Relaxed structures: LiPdO6Cl

One point defect at a time was put into LiPdO6Cl: Pd interstitial; H interstitial. The perfect cell has 27 atoms. Its lattice was held, and the atoms relaxed.

A neutral Pd interstitial in LiPdO6Cl (P312), 27-atom cell, relaxed in PBE (VASP):
{"group": "R32", "cell": {"a": 8.447, "c": 14.178}, "sites": [["Cl", "3a", 0, 0, 0], ["Cl", "6c", 0, 0, 0.2966], ["Li", "9e", 0, 0.3386, 0.5], ["O", "18f", 0.0826, 0.8907, 0.2462], ["O", "18f", 0.0878, 0.8987, 0.9301], ["O", "18f", 0.1007, 0.2256, 0.5847], ["Pd", "3b", 0, 0, 0.5], ["Pd", "9d", 0, 0.6711, 0]]}

A neutral H interstitial in LiPdO6Cl (P312), 27-atom cell, spin-polarized, relaxed in PBE (VASP):
28
Lattice="4.7261 0 4.877 4.7261 -4.2236 -2.4385 4.7261 4.2236 -2.4385" pbc="T T T"
O 8.132 -0.019 -3.542
Pd 7.097 -1.38 -2.426
O 6.062 -2.928 -1.834
O 10.46 0.029 -1.774
O 6.061 3.082 -1.812
O 6.121 0.004 -1.404
H 9.703 -0.446 -1.332
O 3.374 -1.109 -0.774
O 8.154 -1.118 -0.749
O 3.356 1.272 -0.672
O 8.082 1.323 -0.644
Li 4.883 -2.598 -0.158
Pd 6.981 2.872 -0.08
Cl 2.364 0.049 -0.044
Cl 7.089 0.082 -0.01
Cl 11.896 0.07 0.06
Li 9.55 -2.765 0.228
O 6.042 1.271 0.617
O 6.115 -1.133 0.703
O 10.758 -1.2 0.828
O 10.844 1.392 0.754
O 3.294 0.004 1.357
O 8.072 0.045 1.373
O 8.061 3.063 1.592
O 8.102 -2.903 1.735
Li 9.375 1.537 2.161
Pd 7.096 -1.334 2.414
O 6.098 0.023 3.434
